Computed properties of KNaCdTe2 (I-4m2)

KNaCdTe2 was modelled from RbNaCdTe2 (I-4m2) by replacing Rb by K.

r2SCAN: meta-GGA DFT (our DFT code), gave the structure
HSE06: hybrid DFT (our DFT code), at the r2SCAN geometry
PBEsol: plane-wave DFT (VASP), relaxed for itself
DD-r2SCANH+SOC: dielectric-dependent hybrid DFT (our DFT code), at the r2SCAN geometry

Computing times, on virtual CPUs of a shared AMD EPYC server
Method | k-points | One run
r2SCAN (our DFT code) | 5×5×5 | 38 s on 1 CPU
PBEsol (VASP) | 5×5×5 | not given
r2SCAN+D3(BJ) (our DFT code) | 5×5×5 | 20 s on 1 CPU
SCAN+rVV10 (VASP) | 5×5×5 | not given
HSE06 (our DFT code) | 4×4×4 | 52 s on 2 CPUs
DD-r2SCANH+SOC (our DFT code) | 3×3×3 | 3.3 min on 2 CPUs
RPA@r2SCAN (VASP) | n/a | not given
One run is the wall time to compute the 5-atom cell from scratch, at fixed geometry with those k-points, plus any analysis of its bands, orbitals and charges, which differs between methods. One run of DD-r2SCANH+SOC (our DFT code) leaves out the run for its permittivity. Semilocal runs correct the energies, forces and stresses of HSE06 (our DFT code) for a coarse k-mesh, and a single run's time leaves them out. The RPA's time for a cell covers about twenty starts of its program, on the primitive cell and several k-meshes, which count as one run.

DD-r2SCANH is a dielectric-dependent global hybrid on r2SCAN, whose share of exact exchange is 1/ε∞. By the cell's electronic permittivity in r2SCAN, 1/ε∞ is 18.3%. The HSE06 k-mesh is coarse, which can put its gap about 0.05 eV off.

{"space_group": "I-4m2 (No. 119)", "abc_angstrom": [4.708, 4.708, 15.363], "angles": [90, 90, 90], "sites": [["Na", "2d", 0.5, 0, 0.25], ["K", "2a", 0, 0, 0], ["Cd", "2c", 0, 0.5, 0.25], ["Te", "4e", 0, 0, 0.3661]]}

At 0 K, r2SCAN finds no imaginary vibration at the zone centre. The RPA's numerical error is about 5 meV per atom in a crystal with a clear gap and 15 in one without, or at times three times that, so it doesn't resolve smaller differences. In RPA@r2SCAN (VASP), at the r2SCAN geometry, this crystal's formation energy from the elements is −0.919 eV/atom.

Property | Method and value
Band gap (eV) | r2SCAN gives 1.49, HSE06 gives 1.76, PBEsol gives 0.90, DD-r2SCANH+SOC gives 2.18
Formation energy (eV/atom) | r2SCAN gives −0.942, PBEsol gives −0.731
Volume per atom (Å³) | r2SCAN gives 34.06, PBEsol gives 32.62
Mean static permittivity | r2SCAN gives 15.9
Bulk modulus (GPa) | PBEsol gives 19
Harmonic-mean electron mass (m_e) | r2SCAN gives 0.185, HSE06 gives 0.178, PBEsol gives 0.135
Harmonic-mean hole mass (m_e) | r2SCAN gives 0.59, HSE06 gives 0.55, PBEsol gives 0.27
Mean electronic permittivity | r2SCAN gives 5.46
Shear modulus (GPa) | PBEsol gives 5
Highest TO phonon at Γ (cm⁻¹) | r2SCAN gives 212, PBEsol gives 210

In r2SCAN the valence edge is mainly Te p; the conduction edge is mainly Cd s, K s and Te s.